Relaxed structures: CaMn2Sb2

Biaxial strain was applied to CaMn2Sb2 in the (0001) plane. Positive strain is tensile. Indices refer to the conventional cell of the ordered crystal (P-3m1). The atoms and the rest of the lattice relaxed, so that the only stress is the imposed one.

CaMn2Sb2 (P-3m1), spin-polarized, relaxed in PBEsol (VASP):
{"group": "P-3m1", "cell": {"a": 4.355, "c": 7.368}, "sites": [["Ca", "1a", 0, 0, 0], ["Mn", "2d", "1/3", "2/3", 0.3898], ["Sb", "2d", "1/3", "2/3", 0.7419]]}

CaMn2Sb2 (P-3m1), spin-polarized, relaxed in BLYP (SIESTA):
{"group": "P-3m1", "cell": {"a": 4.568, "c": 7.561}, "sites": [["Ca", "1a", 0, 0, 0], ["Mn", "2d", "1/3", "2/3", 0.3848], ["Sb", "2d", "1/3", "2/3", 0.7436]]}

CaMn2Sb2 (P-3m1), -0.8% biaxial strain in the (0001) plane, spin-polarized, relaxed in PBEsol (VASP):
{"group": "P-3m1", "cell": {"a": 4.321, "c": 7.421}, "sites": [["Ca", "1a", 0, 0, 0], ["Mn", "2d", "1/3", "2/3", 0.3927], ["Sb", "2d", "1/3", "2/3", 0.7418]]}

CaMn2Sb2 (P-3m1), -0.8% biaxial strain in the (0001) plane, spin-polarized, relaxed in r2SCAN (VASP):
{"group": "P-3m1", "cell": {"a": 4.492, "c": 7.5}, "sites": [["Ca", "1a", 0, 0, 0], ["Mn", "2d", "1/3", "2/3", 0.3824], ["Sb", "2d", "1/3", "2/3", 0.7453]]}

CaMn2Sb2 (P-3m1), -0.8% biaxial strain in the (0001) plane, spin-polarized, relaxed in BLYP (SIESTA):
{"group": "P-3m1", "cell": {"a": 4.531, "c": 7.603}, "sites": [["Ca", "1a", 0, 0, 0], ["Mn", "2d", "1/3", "2/3", 0.3872], ["Sb", "2d", "1/3", "2/3", 0.7437]]}

CaMn2Sb2 (P-3m1), -1.6% biaxial strain in the (0001) plane, spin-polarized, relaxed in PBEsol (VASP):
{"group": "P-3m1", "cell": {"a": 4.286, "c": 7.478}, "sites": [["Ca", "1a", 0, 0, 0], ["Mn", "2d", "1/3", "2/3", 0.3957], ["Sb", "2d", "1/3", "2/3", 0.7416]]}

CaMn2Sb2 (P-3m1), -1.6% biaxial strain in the (0001) plane, spin-polarized, relaxed in r2SCAN (VASP):
{"group": "P-3m1", "cell": {"a": 4.456, "c": 7.534}, "sites": [["Ca", "1a", 0, 0, 0], ["Mn", "2d", "1/3", "2/3", 0.3841], ["Sb", "2d", "1/3", "2/3", 0.7453]]}

CaMn2Sb2 (P-3m1), -1.6% biaxial strain in the (0001) plane, spin-polarized, relaxed in BLYP (SIESTA):
{"group": "P-3m1", "cell": {"a": 4.495, "c": 7.649}, "sites": [["Ca", "1a", 0, 0, 0], ["Mn", "2d", "1/3", "2/3", 0.3896], ["Sb", "2d", "1/3", "2/3", 0.7437]]}

CaMn2Sb2 (P-3m1), -2.4% biaxial strain in the (0001) plane, spin-polarized, relaxed in PBEsol (VASP):
{"group": "P-3m1", "cell": {"a": 4.251, "c": 7.534}, "sites": [["Ca", "1a", 0, 0, 0], ["Mn", "2d", "1/3", "2/3", 0.3986], ["Sb", "2d", "1/3", "2/3", 0.7416]]}

CaMn2Sb2 (P-3m1), -2.4% biaxial strain in the (0001) plane, spin-polarized, relaxed in r2SCAN (VASP):
{"group": "P-3m1", "cell": {"a": 4.42, "c": 7.58}, "sites": [["Ca", "1a", 0, 0, 0], ["Mn", "2d", "1/3", "2/3", 0.387], ["Sb", "2d", "1/3", "2/3", 0.7454]]}

CaMn2Sb2 (P-3m1), -2.4% biaxial strain in the (0001) plane, spin-polarized, relaxed in BLYP (SIESTA):
{"group": "P-3m1", "cell": {"a": 4.458, "c": 7.697}, "sites": [["Ca", "1a", 0, 0, 0], ["Mn", "2d", "1/3", "2/3", 0.3923], ["Sb", "2d", "1/3", "2/3", 0.744]]}

CaMn2Sb2 (P-3m1), -2.4% biaxial strain in the (0001) plane, other dimensions held, spin-polarized, relaxed in PBEsol (VASP):
{"group": "P-3m1", "cell": {"a": 4.251, "c": 7.368}, "sites": [["Ca", "1a", 0, 0, 0], ["Mn", "2d", "1/3", "2/3", 0.395], ["Sb", "2d", "1/3", "2/3", 0.7433]]}

CaMn2Sb2 (P-3m1), -2.4% biaxial strain in the (0001) plane, other dimensions held, spin-polarized, relaxed in r2SCAN (VASP):
{"group": "P-3m1", "cell": {"a": 4.42, "c": 7.458}, "sites": [["Ca", "1a", 0, 0, 0], ["Mn", "2d", "1/3", "2/3", 0.3847], ["Sb", "2d", "1/3", "2/3", 0.7468]]}

CaMn2Sb2 (P-3m1), -2.4% biaxial strain in the (0001) plane, other dimensions held, spin-polarized, relaxed in BLYP (SIESTA):
{"group": "P-3m1", "cell": {"a": 4.458, "c": 7.561}, "sites": [["Ca", "1a", 0, 0, 0], ["Mn", "2d", "1/3", "2/3", 0.3895], ["Sb", "2d", "1/3", "2/3", 0.7453]]}
